Relaxed structures: Ru2Al3

Films of Ru2Al3 with (001) faces were cut to different thicknesses. Each has the bulk's composition, and bare surfaces. The in-plane lattice was held at the bulk's, and all atoms relaxed.

The (001) surface of Ru2Al3 (I4/mmm), 7.1 Å film, relaxed in BLYP (SIESTA):
5
Lattice="3.1561 0 0 0 3.1561 0 0 0 18.5312" pbc="T T F"
Al 1.578 1.578 6.477
Ru 0 0 7.675
Al 1.578 1.578 9.266
Ru 0 0 10.856
Al 1.578 1.578 12.054

The (001) surface of Ru2Al3 (I4/mmm), 14.3 Å film, relaxed in BLYP (SIESTA):
10
Lattice="3.1561 0 0 0 3.1561 0 0 0 25.6653" pbc="T T F"
Al 1.578 1.578 6.438
Ru 0 0 7.617
Al 1.578 1.578 9.228
Ru 0 0 10.761
Al 1.578 1.578 12.033
Al 0 0 13.632
Ru 1.578 1.578 14.904
Al 0 0 16.437
Ru 1.578 1.578 18.048
Al 0 0 19.228

The (001) surface of Ru2Al3 (I4/mmm), 21.4 Å film, relaxed in BLYP (SIESTA):
15
Lattice="3.1561 0 0 0 3.1561 0 0 0 32.7994" pbc="T T F"
Al 1.578 1.578 6.36
Ru 0 0 7.542
Al 1.578 1.578 9.15
Ru 0 0 10.685
Al 1.578 1.578 11.955
Al 0 0 13.576
Ru 1.578 1.578 14.837
Al 0 0 16.4
Ru 1.578 1.578 17.962
Al 0 0 19.224
Al 1.578 1.578 20.844
Ru 0 0 22.115
Al 1.578 1.578 23.649
Ru 0 0 25.258
Al 1.578 1.578 26.439
